Computed properties of Ca2AuN (R-3m)

The starting structure is a calculated one from the Alexandria database (agm001957639).

r2SCAN: meta-GGA DFT (VASP), gave the structure
HSE06: hybrid DFT (VASP), at the r2SCAN geometry

Computing times, on virtual CPUs of a shared Intel Xeon server
Method | k-points | One run
r2SCAN (VASP) | 10×10×10 | 3.2 min on 1 CPU
MS2 (VASP) | 10×10×10 | 4.2 min on 1 CPU
mTASK (VASP) | 10×10×10 | 22 min on 1 CPU
r2SCAN0 (VASP) | 5×5×5 | 4.4 min on 8 CPUs
HSE06 (VASP) | 5×5×5 | 8.1 min on 8 CPUs
One run is the wall time to compute the 4-atom cell from scratch, at fixed geometry with those k-points, plus any analysis of its bands, orbitals and charges, which differs between methods.

A mobility here is the drift mobility that phonons alone allow, with no impurities, defects or alloy disorder; a Hall mobility can be 0.6 to 2 times that. It is from the Boltzmann equation at the r2SCAN geometry, with bands fitted to a separate HSE06 run and spin–orbit coupling added. The phonons and couplings are PBEsol's, as the program for them takes no meta-GGA. The phonons are adjusted to match the speeds of sound and zone-centre vibrations of r2SCAN (VASP), and PBEsol's permittivity is lowered by a rule tuned to measured ones. In tests with r2SCAN the mobility was 0.7 to 1.2 times the highest measured one for the purest crystals (Si, Ge, GaAs and InP). Across 33 crystals this ratio was typically 1.3, as it was with PBEsol, and between 0.8 and 5 in four cases out of five. A change of under about 10% can be numerical. For electrons, two kinds of valley lie so close in energy that HSE06's usual error could change the mobility greatly.

data_Ca2AuN
_symmetry_space_group_name_H-M 'R-3m'
_symmetry_Int_Tables_number 166
_cell_length_a 3.643
_cell_length_b 3.643
_cell_length_c 21.171
_cell_angle_alpha 90
_cell_angle_beta 90
_cell_angle_gamma 120
loop_
_atom_site_label
_atom_site_fract_x
_atom_site_fract_y
_atom_site_fract_z
N1 0 0 0.5
Ca1 0 0 0.2252
Au1 0 0 0

Property | Method and value
Band gap (eV) | r2SCAN gives 0.91, HSE06 gives 1.34
Formation energy (eV/atom) | r2SCAN gives −0.917
Volume per atom (Å³) | r2SCAN gives 20.28
Electron mobility at 300 K (mean over directions), in cm²/(V s) | r2SCAN gives 586

In r2SCAN the gap is direct; the valence edge is mainly N p; the conduction edge is mainly Au p. r2SCAN0 typically makes a semiconductor's gap 0.7 eV too wide. The hybrid r2SCAN0 in the program VASP disagrees on the band gap, giving 2.31 eV.

A sample of this composition has been made, with a cell that fits Cmcm (quoted by Henry and Weller, 1998).

At 0 K, r2SCAN finds no imaginary vibration at the zone centre, though the machine-learned potential PET-OMat-S finds a vibration that is very soft or unstable.